Relaxed structures: NbZrN2

Films of NbZrN2 with (11-20) faces were cut to different thicknesses. Each has the bulk's composition, and bare surfaces. The in-plane lattice was held at the bulk's, and all atoms relaxed.

The (11-20) surface of NbZrN2 (P-6m2), 4.6 Å film, relaxed in PBEsol:
12
Lattice="5.5154 0 0 0 5.2689 0 0 0 16.0428" pbc="T T F"
Zr 2.758 4.648 6.533
N 1.336 0.882 6.593
N 4.179 0.882 6.593
Nb 0 2.335 6.674
Zr 2.758 1.866 8.021
N 1.372 3.559 8.021
N 4.143 3.559 8.021
Nb 0 5.136 8.021
N 1.336 0.882 9.45
N 4.179 0.882 9.45
Nb 0 2.335 9.369
Zr 2.758 4.648 9.51

The (11-20) surface of NbZrN2 (P-6m2), 6.1 Å film, relaxed in PBEsol:
16
Lattice="5.5154 0 0 0 5.2689 0 0 0 17.5642" pbc="T T F"
Zr 2.758 4.642 6.504
N 1.327 0.872 6.604
N 4.189 0.872 6.604
Nb 0 2.37 6.664
Zr 2.758 1.828 7.996
N 1.337 3.526 7.95
N 4.179 3.526 7.95
Nb 0 5.197 8.016
Nb 0 2.562 9.549
N 1.337 0.891 9.614
N 4.179 0.891 9.614
Zr 2.758 4.463 9.569
Nb 0 5.004 10.9
N 1.327 3.506 10.96
N 4.189 3.506 10.96
Zr 2.758 2.008 11.06

The (11-20) surface of NbZrN2 (P-6m2), 7.6 Å film, relaxed in PBEsol:
20
Lattice="5.5154 0 0 0 5.2689 0 0 0 19.0855" pbc="T T F"
Zr 2.758 4.634 6.485
N 1.317 0.864 6.602
N 4.198 0.864 6.602
Nb 0 2.387 6.651
Zr 2.758 1.81 7.96
N 1.333 3.517 7.972
N 4.183 3.517 7.972
Nb 0 5.206 8.041
N 1.326 0.886 9.543
N 4.19 0.886 9.543
Nb 0 2.62 9.543
Zr 2.758 4.455 9.543
Nb 0 5.206 11.045
Zr 2.758 1.81 11.126
N 1.333 3.517 11.114
N 4.183 3.517 11.114
Nb 0 2.387 12.434
N 1.317 0.864 12.484
N 4.198 0.864 12.484
Zr 2.758 4.634 12.6

The (11-20) surface of NbZrN2 (P-6m2), 9.1 Å film, relaxed in PBEsol:
24
Lattice="5.5154 0 0 0 5.2689 0 0 0 20.6069" pbc="T T F"
Zr 2.758 4.638 6.479
N 1.321 0.869 6.595
N 4.194 0.869 6.595
Nb 0 2.392 6.663
Zr 2.758 1.804 7.964
N 1.334 3.517 7.968
N 4.182 3.517 7.968
Nb 0 5.215 8.035
Zr 2.758 4.419 9.514
N 1.323 0.876 9.558
N 4.192 0.876 9.558
Nb 0 2.623 9.556
N 1.323 3.51 11.049
N 4.192 3.51 11.049
Zr 2.758 1.785 11.093
Nb 0 5.257 11.051
N 1.334 0.882 12.639
N 4.182 0.882 12.639
Nb 0 2.58 12.572
Zr 2.758 4.439 12.643
Nb 0 5.027 13.944
N 1.321 3.503 14.012
N 4.194 3.503 14.012
Zr 2.758 2.003 14.128
